Relaxed structures: NbCu

In NbCu, every Cu atom was replaced by Ru, Ag or Pt. Each began in the structure of NbCu, and the atoms and the lattice relaxed within its symmetry.

NbCu (P4/nmm), relaxed in r2SCAN (VASP):
{"group": "P4/nmm", "origin": 2, "cell": {"a": 3.272, "c": 5.675}, "sites": [["Cu", "2c", 0.25, 0.25, 0.3918], ["Nb", "2c", 0.25, 0.25, 0.8615]]}

NbCu (P4/nmm), relaxed in PBEsol (VASP):
{"group": "P4/nmm", "origin": 2, "cell": {"a": 3.252, "c": 5.628}, "sites": [["Cu", "2c", 0.25, 0.25, 0.3914], ["Nb", "2c", 0.25, 0.25, 0.8626]]}

NbCu (P4/nmm), relaxed in SCAN (VASP):
{"group": "P4/nmm", "origin": 2, "cell": {"a": 3.269, "c": 5.677}, "sites": [["Cu", "2c", 0.25, 0.25, 0.3911], ["Nb", "2c", 0.25, 0.25, 0.8589]]}

NbCu (P4/nmm), relaxed in MS-B86bl (VASP):
{"group": "P4/nmm", "origin": 2, "cell": {"a": 3.262, "c": 5.669}, "sites": [["Cu", "2c", 0.25, 0.25, 0.3893], ["Nb", "2c", 0.25, 0.25, 0.8611]]}

NbRu (P4/nmm), relaxed in r2SCAN (VASP):
{"group": "P4/nmm", "origin": 2, "cell": {"a": 3.164, "c": 6.399}, "sites": [["Nb", "2c", 0.25, 0.25, 0.8578], ["Ru", "2c", 0.25, 0.25, 0.3554]]}

NbRu (P4/nmm), relaxed in PBEsol (VASP):
{"group": "P4/nmm", "origin": 2, "cell": {"a": 3.15, "c": 6.306}, "sites": [["Nb", "2c", 0.25, 0.25, 0.8582], ["Ru", "2c", 0.25, 0.25, 0.3555]]}

NbRu (P4/nmm), relaxed in SCAN (VASP):
{"group": "P4/nmm", "origin": 2, "cell": {"a": 3.164, "c": 6.39}, "sites": [["Nb", "2c", 0.25, 0.25, 0.8559], ["Ru", "2c", 0.25, 0.25, 0.3554]]}

NbRu (P4/nmm), relaxed in MS-B86bl (VASP):
{"group": "P4/nmm", "origin": 2, "cell": {"a": 3.159, "c": 6.374}, "sites": [["Nb", "2c", 0.25, 0.25, 0.8579], ["Ru", "2c", 0.25, 0.25, 0.3562]]}

NbAg (P4/nmm), relaxed in r2SCAN (VASP):
{"group": "P4/nmm", "origin": 2, "cell": {"a": 3.425, "c": 6.107}, "sites": [["Ag", "2c", 0.25, 0.25, 0.3834], ["Nb", "2c", 0.25, 0.25, 0.8895]]}

NbAg (P4/nmm), relaxed in PBEsol (VASP):
{"group": "P4/nmm", "origin": 2, "cell": {"a": 3.396, "c": 6.019}, "sites": [["Ag", "2c", 0.25, 0.25, 0.3833], ["Nb", "2c", 0.25, 0.25, 0.8873]]}

NbAg (P4/nmm), relaxed in SCAN (VASP):
{"group": "P4/nmm", "origin": 2, "cell": {"a": 3.428, "c": 6.079}, "sites": [["Ag", "2c", 0.25, 0.25, 0.3844], ["Nb", "2c", 0.25, 0.25, 0.8884]]}

NbAg (P4/nmm), relaxed in MS-B86bl (VASP):
{"group": "P4/nmm", "origin": 2, "cell": {"a": 3.418, "c": 6.076}, "sites": [["Ag", "2c", 0.25, 0.25, 0.3824], ["Nb", "2c", 0.25, 0.25, 0.8876]]}

NbPt (P4/nmm), relaxed in r2SCAN (VASP):
{"group": "P4/nmm", "origin": 2, "cell": {"a": 3.363, "c": 5.951}, "sites": [["Nb", "2c", 0.25, 0.25, 0.8509], ["Pt", "2c", 0.25, 0.25, 0.3635]]}

NbPt (P4/nmm), relaxed in PBEsol (VASP):
{"group": "P4/nmm", "origin": 2, "cell": {"a": 3.344, "c": 5.882}, "sites": [["Nb", "2c", 0.25, 0.25, 0.8519], ["Pt", "2c", 0.25, 0.25, 0.3647]]}

NbPt (P4/nmm), relaxed in SCAN (VASP):
{"group": "P4/nmm", "origin": 2, "cell": {"a": 3.364, "c": 5.888}, "sites": [["Nb", "2c", 0.25, 0.25, 0.8488], ["Pt", "2c", 0.25, 0.25, 0.3655]]}

NbPt (P4/nmm), relaxed in MS-B86bl (VASP):
{"group": "P4/nmm", "origin": 2, "cell": {"a": 3.353, "c": 5.9}, "sites": [["Nb", "2c", 0.25, 0.25, 0.8506], ["Pt", "2c", 0.25, 0.25, 0.3657]]}

NbPt (P4/nmm), held on the lattice of NbCu, relaxed in r2SCAN (VASP):
{"group": "P4/nmm", "origin": 2, "cell": {"a": 3.272, "c": 5.674}, "sites": [["Nb", "2c", 0.25, 0.25, 0.8556], ["Pt", "2c", 0.25, 0.25, 0.3663]]}

NbPt (P4/nmm), held on the lattice of NbCu, relaxed in PBEsol (VASP):
{"group": "P4/nmm", "origin": 2, "cell": {"a": 3.252, "c": 5.628}, "sites": [["Nb", "2c", 0.25, 0.25, 0.8569], ["Pt", "2c", 0.25, 0.25, 0.367]]}

NbPt (P4/nmm), held on the lattice of NbCu, relaxed in SCAN (VASP):
{"group": "P4/nmm", "origin": 2, "cell": {"a": 3.271, "c": 5.672}, "sites": [["Nb", "2c", 0.25, 0.25, 0.8537], ["Pt", "2c", 0.25, 0.25, 0.3684]]}

NbPt (P4/nmm), held on the lattice of NbCu, relaxed in MS-B86bl (VASP):
{"group": "P4/nmm", "origin": 2, "cell": {"a": 3.261, "c": 5.671}, "sites": [["Nb", "2c", 0.25, 0.25, 0.8553], ["Pt", "2c", 0.25, 0.25, 0.3678]]}
